Relaxed structures: Ta3V3O13

In Ta3V3O13, one O atom in 26 (site 12 of 13) was replaced by N or S. All runs used one cell of 38 atoms, in which the atoms and the lattice relaxed.

Ta3V3O13 (Cm), spin-polarized, relaxed in HSE06:
{"group": "Cm", "cell": {"a": 12.75, "b": 3.817, "c": 10.194, "beta": 100.51}, "sites": [["O", "2a", 0.0017, 0.5, 0.0067], ["O", "2a", 0.0623, 0.5, 0.4086], ["O", "2a", 0.1159, 0.5, 0.8097], ["O", "2a", 0.1327, 0, 0.6233], ["O", "2a", 0.1772, 0.5, 0.2067], ["O", "2a", 0.1868, 0, 0.0059], ["O", "2a", 0.248, 0, 0.41], ["O", "2a", 0.2504, 0.5, 0.5875], ["O", "2a", 0.3158, 0.5, 0.9954], ["O", "2a", 0.3269, 0, 0.8018], ["O", "2a", 0.3715, 0.5, 0.3765], ["O", "2a", 0.3801, 0, 0.191], ["O", "2a", 0.4325, 0, 0.5804], ["Ta", "2a", 0.1455, 0.5, 0.9851], ["Ta", "2a", 0.356, 0, 0.0055], ["Ta", "2a", 0.4118, 0, 0.3876], ["V", "2a", 0.0933, 0.5, 0.6145], ["V", "2a", 0.2115, 0.5, 0.3691], ["V", "2a", 0.2799, 0, 0.6347]]}

Ta3V3O13 (started in Cm), spin-polarized, relaxed in PBEsol (doubtful: it relaxed to a cell whose proportions differ from the given one's by over 8%):
38
Lattice="-6.3024 1.9061 -0.0123 0.0009 7.6274 0.0011 1.9706 -3.8149 -9.9635" pbc="T T T"
O -2.025 -1.908 -9.962
O -2.025 1.905 -9.961
Ta 0.102 -1.909 -9.881
Ta -2.491 -0.001 -9.862
Ta 0.103 1.905 -9.88
Ta -2.491 3.812 -9.861
O 0.131 -1.909 -8.046
O -2.499 -0.002 -7.995
O 0.131 1.905 -8.046
O -2.498 3.811 -7.995
V 0.1 -1.908 -6.205
V -2.337 0 -6.182
O -0.385 -0.001 -6.173
V 0.101 1.906 -6.204
V -2.336 3.813 -6.181
O -0.385 3.813 -6.172
O -4.358 0 -5.9
O -1.986 1.907 -5.897
O -4.358 3.814 -5.899
O -1.986 5.72 -5.897
O -2.316 -0.001 -4.085
O -0.006 1.905 -4.114
O -2.316 3.813 -4.084
O -0.006 5.719 -4.114
O -3.945 1.906 -3.868
O -3.945 5.72 -3.867
Ta -4.445 3.813 -3.761
Ta -4.444 7.627 -3.76
V -1.92 1.906 -3.709
V -1.919 5.72 -3.708
O -1.85 1.906 -2.041
O -1.85 5.72 -2.04
O -4.444 3.813 -1.925
O -4.444 7.627 -1.925
O -0.012 1.906 -0.067
O -2.325 3.813 -0.069
O -0.011 5.72 -0.067
O -2.324 7.627 -0.068

Ta3V3O13 (Cm), spin-polarized, relaxed in r2SCAN:
{"group": "Cm", "cell": {"a": 12.725, "b": 3.803, "c": 10.208, "beta": 100.94}, "sites": [["O", "2a", 0.0025, 0.5, 0.011], ["O", "2a", 0.0639, 0.5, 0.4093], ["O", "2a", 0.1139, 0.5, 0.8092], ["O", "2a", 0.1275, 0, 0.6208], ["O", "2a", 0.1791, 0.5, 0.206], ["O", "2a", 0.1862, 0, 0.0062], ["O", "2a", 0.2488, 0.5, 0.5884], ["O", "2a", 0.2491, 0, 0.4114], ["O", "2a", 0.3159, 0.5, 0.9982], ["O", "2a", 0.3264, 0, 0.8046], ["O", "2a", 0.3732, 0.5, 0.3834], ["O", "2a", 0.3805, 0, 0.1921], ["O", "2a", 0.4373, 0, 0.5852], ["Ta", "2a", 0.1451, 0.5, 0.9874], ["Ta", "2a", 0.3543, 0, 0.9946], ["Ta", "2a", 0.4126, 0, 0.3785], ["V", "2a", 0.0894, 0.5, 0.6173], ["V", "2a", 0.2114, 0.5, 0.3704], ["V", "2a", 0.2826, 0, 0.6258]]}

N substituting for O (site 12 of 13) in Ta3V3O13 (Cm), 1 in 26, spin-polarized, relaxed in HSE06:
38
Lattice="-6.3032 1.9225 -0.0366 0.0017 7.6958 0.0001 1.9328 -3.8476 -10.0317" pbc="T T T"
O -2.103 -1.918 -10.014
O -2.089 1.921 -10.027
Ta -2.433 3.842 -10.003
Ta 0.06 -1.949 -9.937
Ta -2.54 0.01 -9.895
Ta 0.101 1.945 -9.926
O 0.095 -1.865 -8.109
O -2.606 0.006 -8.079
O 0.068 1.862 -8.104
O -2.561 3.849 -8.013
V -2.155 3.843 -6.354
V 0.119 -1.899 -6.272
V 0.13 1.896 -6.264
O -0.331 3.848 -6.321
V -2.241 -0.004 -6.223
O -0.368 -0.008 -6.221
O -4.49 0.001 -5.902
O -1.891 1.99 -5.893
O -4.501 3.84 -5.921
O -1.875 5.704 -5.901
O -2.374 -0.004 -4.169
O -2.386 3.85 -4.189
O -0.022 1.937 -4.129
O -0.019 5.757 -4.127
O -3.998 1.916 -3.902
O -3.988 5.777 -3.888
V -1.979 1.941 -3.752
Ta -4.488 3.845 -3.752
Ta -4.492 7.696 -3.777
V -1.98 5.752 -3.741
O -1.884 1.957 -2.125
O -1.848 5.735 -2.117
O -4.475 3.835 -1.955
O -4.494 7.706 -1.944
O -0.029 1.987 -0.119
O -2.394 3.852 -0.114
O -6.291 7.65 -0.075
N -2.321 7.694 -0.075

N substituting for O (site 12 of 13) in Ta3V3O13 (Cm), 1 in 26, spin-polarized, relaxed in PBEsol (doubtful: it relaxed to a cell whose proportions differ from the given one's by over 8%):
38
Lattice="-6.2637 1.9079 -0.0178 0.0028 7.6408 -0.0001 1.9501 -3.8196 -10.0017" pbc="T T T"
O -2.075 -1.894 -9.971
O -2.036 1.896 -9.98
Ta 0.086 -1.932 -9.922
Ta -2.481 0.012 -9.884
Ta 0.139 1.934 -9.939
Ta -2.388 3.813 -9.902
O 0.12 -1.882 -8.056
O 0.138 1.877 -8.056
O -2.497 -0.003 -7.998
O -2.481 3.822 -7.997
V 0.115 -1.907 -6.26
V 0.116 1.899 -6.277
V -2.326 -0.004 -6.211
O -0.377 -0.001 -6.191
V -2.302 3.818 -6.237
O -0.366 3.816 -6.215
O -4.352 -0.003 -5.937
O -1.961 1.912 -5.908
O -4.37 3.814 -5.932
O -1.969 5.724 -5.906
O -0.014 5.723 -4.151
O -2.313 -0.003 -4.109
O -0.019 1.913 -4.145
O -2.32 3.818 -4.124
O -3.94 1.907 -3.903
O -3.938 5.727 -3.888
Ta -4.433 3.816 -3.752
Ta -4.426 7.639 -3.755
V -1.918 1.912 -3.724
V -1.916 5.722 -3.727
O -1.846 1.935 -2.071
O -1.827 5.7 -2.072
O -4.452 3.802 -1.931
O -4.441 7.653 -1.936
O -0.016 2.035 -0.057
O -2.359 3.826 -0.097
O -6.238 7.554 -0.075
N -2.275 7.639 -0.076

N substituting for O (site 12 of 13) in Ta3V3O13 (Cm), 1 in 26, spin-polarized, relaxed in r2SCAN:
38
Lattice="-6.3121 1.9105 -0.0231 0.0009 7.6452 0.0005 1.9574 -3.823 -10.0639" pbc="T T T"
O -2.085 -1.899 -10.038
Ta 0.094 -1.934 -9.976
O -2.069 1.9 -10.047
Ta 0.137 1.933 -9.975
Ta -2.419 3.816 -9.988
Ta -2.511 0.008 -9.938
O 0.128 -1.861 -8.135
O -2.523 -0.002 -8.087
O 0.12 1.857 -8.132
O -2.54 3.823 -8.049
V 0.134 -1.862 -6.305
V 0.139 1.858 -6.307
V -2.215 3.819 -6.323
O -0.371 3.817 -6.298
V -2.359 -0.002 -6.247
O -0.328 0.002 -6.234
O -4.442 -0.013 -5.944
O -1.945 1.908 -5.914
O -4.473 3.83 -5.935
O -1.938 5.735 -5.916
O -2.366 3.822 -4.196
O -0.01 5.727 -4.153
O -2.357 -0.003 -4.133
O -0.017 1.914 -4.142
O -3.989 1.906 -3.916
O -3.982 5.735 -3.895
Ta -4.49 3.82 -3.758
Ta -4.486 7.644 -3.762
V -1.953 1.917 -3.746
V -1.95 5.724 -3.743
O -1.875 1.954 -2.101
O -1.844 5.689 -2.099
O -4.474 3.809 -1.947
O -4.492 7.654 -1.94
O -0.018 1.978 -0.097
O -2.382 3.828 -0.119
O -6.293 7.605 -0.089
N -2.322 7.643 -0.08

S substituting for O (site 12 of 13) in Ta3V3O13 (Cm), 1 in 26, spin-polarized, relaxed in HSE06:
38
Lattice="-6.3546 1.9436 -0.0497 0.0009 7.7778 -0.002 1.9287 -3.8859 -10.0104" pbc="T T T"
O -2.094 -1.948 -9.998
O -0.514 0.033 -10.027
O -1.977 1.988 -10.002
O -4.354 3.531 -9.987
Ta 0.111 -1.78 -9.858
Ta -2.603 0.056 -9.941
Ta 0.153 1.825 -9.803
O 0.087 -2.066 -8.111
O -2.631 -0.015 -8.127
O 0.114 2.077 -8.059
O -2.505 3.913 -8.055
O -0.33 0.111 -6.263
V -2.292 3.856 -6.336
V -2.48 0.003 -6.205
O -0.484 3.811 -6.161
V -0.027 5.74 -6.184
V 0.026 1.781 -6.136
O -2.071 1.939 -5.901
O -4.486 3.889 -5.868
O -1.995 5.841 -5.901
O -4.426 -0.027 -5.83
O -2.461 3.895 -4.237
O -0.048 1.925 -4.149
O -0.031 5.825 -4.135
O -2.398 -0.002 -4.033
O -4.05 1.941 -3.841
Ta -4.53 3.897 -3.814
O -4.041 5.839 -3.778
Ta -4.526 7.783 -3.849
V -2.044 1.993 -3.748
V -2.016 5.779 -3.725
O -1.874 2.277 -2.16
O -1.798 5.498 -2.145
O -4.564 3.833 -1.948
O -4.668 7.84 -1.935
S -1.921 7.783 -0.858
O -0.011 2.438 -0.05
Ta -4.458 7.778 -0.048

S substituting for O (site 12 of 13) in Ta3V3O13 (Cm), 1 in 26, spin-polarized, relaxed in PBEsol (doubtful: it relaxed to a cell whose proportions differ from the given one's by over 8%):
38
Lattice="-6.249 1.9496 -0.0539 -0.01 7.7654 -0.0032 1.8952 -3.8809 -10.0046" pbc="T T T"
O -2.102 -1.934 -9.979
O -1.967 1.943 -10.022
O -4.286 3.44 -10.022
Ta -2.468 3.855 -9.958
Ta -2.574 0.029 -9.905
Ta 0.066 -1.802 -9.826
Ta 0.139 1.806 -9.836
O 0.086 2.027 -8.053
O -2.422 3.89 -8.089
O 0.067 -2.026 -8.047
O -2.558 0.001 -8.046
V -2.358 3.892 -6.252
V 0.029 -1.951 -6.163
V -2.36 0.001 -6.209
O -0.428 0.005 -6.214
V 0.032 1.953 -6.178
O -0.434 3.884 -6.158
O -2.023 1.943 -5.955
O -4.375 3.899 -5.954
O -2.027 5.831 -5.954
O -4.347 0 -5.923
O -2.389 3.892 -4.199
O -0.069 5.833 -4.155
O -0.062 1.929 -4.142
O -2.337 0 -4.048
O -3.994 1.949 -3.915
Ta -4.458 3.881 -3.779
O -4.005 5.826 -3.838
Ta -4.451 7.774 -3.798
V -1.985 1.988 -3.75
V -1.977 5.781 -3.732
O -1.87 2.244 -2.135
O -1.804 5.511 -2.123
O -4.584 7.853 -1.967
O -4.507 3.824 -1.939
S -1.892 7.769 -0.862
O -2.408 3.89 -0.052
O -0.022 2.454 -0.006

S substituting for O (site 12 of 13) in Ta3V3O13 (Cm), 1 in 26, spin-polarized, relaxed in r2SCAN:
38
Lattice="-6.3491 1.9433 -0.051 -0.0097 7.7419 -0.0011 1.9293 -3.8718 -10.0307" pbc="T T T"
O -2.108 -1.941 -10.006
Ta -2.608 0.038 -9.976
O -0.524 0.019 -10.029
O -1.982 1.963 -10.032
O -4.351 3.467 -10.013
Ta -2.535 3.857 -10.048
Ta 0.117 -1.783 -9.861
Ta 0.154 1.808 -9.835
O 0.108 -2.049 -8.111
O -2.631 -0.015 -8.12
O 0.099 2.045 -8.08
O -2.496 3.893 -8.088
V -2.467 -0.003 -6.261
O -0.352 0.015 -6.262
V -2.303 3.878 -6.331
V 0.012 -1.918 -6.168
V 0.026 1.803 -6.163
O -0.467 3.875 -6.167
O -4.433 -0.017 -5.871
O -2.047 1.918 -5.941
O -4.473 3.88 -5.895
O -2.045 5.833 -5.939
O -2.455 3.882 -4.254
O -0.058 1.898 -4.128
O -0.056 5.823 -4.13
O -2.4 -0.003 -4.046
O -4.054 1.934 -3.878
V -2.031 1.983 -3.755
Ta -4.542 3.871 -3.824
O -4.063 5.812 -3.793
Ta -4.539 7.747 -3.827
V -2.017 5.757 -3.727
O -1.893 2.292 -2.156
O -1.817 5.443 -2.134
O -4.544 3.805 -1.947
O -4.678 7.824 -1.944
S -1.916 7.749 -0.868
O -0.005 2.454 -0.055
